Relaxed structures: Sr3Mg4La

In Sr3Mg4La, a fraction x of the Mg atoms was replaced by Cd. Every composition used one cell of 16 atoms with 8 of these sites, and the atoms and the lattice relaxed.

Sr3Mg4La (P4/mmm), relaxed in r2SCAN (VASP):
{"group": "P4/mmm", "cell": {"a": 4.137, "c": 16.55}, "sites": [["La", "1b", 0, 0, 0.5], ["Mg", "2h", 0.5, 0.5, 0.1259], ["Mg", "2h", 0.5, 0.5, 0.3884], ["Sr", "1a", 0, 0, 0], ["Sr", "2g", 0, 0, 0.2562]]}

Sr3Mg4La (P4/mmm), relaxed in PBEsol (VASP):
{"group": "P4/mmm", "cell": {"a": 4.051, "c": 16.439}, "sites": [["La", "1b", 0, 0, 0.5], ["Mg", "2h", 0.5, 0.5, 0.1268], ["Mg", "2h", 0.5, 0.5, 0.3877], ["Sr", "1a", 0, 0, 0], ["Sr", "2g", 0, 0, 0.2563]]}

Sr3Mg3CdLa (I4mm), relaxed in PBEsol (VASP):
{"group": "I4mm", "cell": {"a": 5.689, "c": 32.452}, "sites": [["Cd", "2a", 0, 0, 0.0631], ["Cd", "2a", 0, 0, 0.3054], ["La", "4b", 0, 0.5, 0.2509], ["Mg", "2a", 0, 0, 0.1933], ["Mg", "2a", 0, 0, 0.4384], ["Mg", "2a", 0, 0, 0.5636], ["Mg", "2a", 0, 0, 0.6928], ["Mg", "2a", 0, 0, 0.8069], ["Mg", "2a", 0, 0, 0.9362], ["Sr", "4b", 0, 0.5, 0.0021], ["Sr", "4b", 0, 0.5, 0.1263], ["Sr", "4b", 0, 0.5, 0.3709]]}

Sr3Mg2Cd2La (I4mm), relaxed in PBEsol (VASP):
{"group": "I4mm", "cell": {"a": 5.651, "c": 32.065}, "sites": [["Cd", "2a", 0, 0, 0.0626], ["Cd", "2a", 0, 0, 0.3056], ["Cd", "2a", 0, 0, 0.4387], ["Cd", "2a", 0, 0, 0.6932], ["La", "4b", 0, 0.5, 0.25], ["Mg", "2a", 0, 0, 0.1926], ["Mg", "2a", 0, 0, 0.5628], ["Mg", "2a", 0, 0, 0.8084], ["Mg", "2a", 0, 0, 0.9361], ["Sr", "4b", 0, 0.5, 0], ["Sr", "4b", 0, 0.5, 0.1272], ["Sr", "4b", 0, 0.5, 0.3728]]}

Sr3MgCd3La (I4/mmm), relaxed in PBEsol (VASP):
{"group": "I4/mmm", "cell": {"a": 5.615, "c": 31.674}, "sites": [["Cd", "4e", 0, 0, 0.0613], ["Cd", "4e", 0, 0, 0.1928], ["Cd", "4e", 0, 0, 0.4375], ["La", "4d", 0, 0.5, 0.25], ["Mg", "4e", 0, 0, 0.3089], ["Sr", "4c", 0, 0.5, 0], ["Sr", "8g", 0, 0.5, 0.1244]]}

Sr3Cd4La (P4/mmm), relaxed in r2SCAN (VASP):
{"group": "P4/mmm", "cell": {"a": 4.006, "c": 16.057}, "sites": [["Cd", "2h", 0.5, 0.5, 0.1246], ["Cd", "2h", 0.5, 0.5, 0.3834], ["La", "1b", 0, 0, 0.5], ["Sr", "1a", 0, 0, 0], ["Sr", "2g", 0, 0, 0.2523]]}

Sr3Cd4La (P4/mmm), relaxed in PBEsol (VASP):
{"group": "P4/mmm", "cell": {"a": 3.936, "c": 15.854}, "sites": [["Cd", "2h", 0.5, 0.5, 0.1248], ["Cd", "2h", 0.5, 0.5, 0.3831], ["La", "1b", 0, 0, 0.5], ["Sr", "1a", 0, 0, 0], ["Sr", "2g", 0, 0, 0.2522]]}
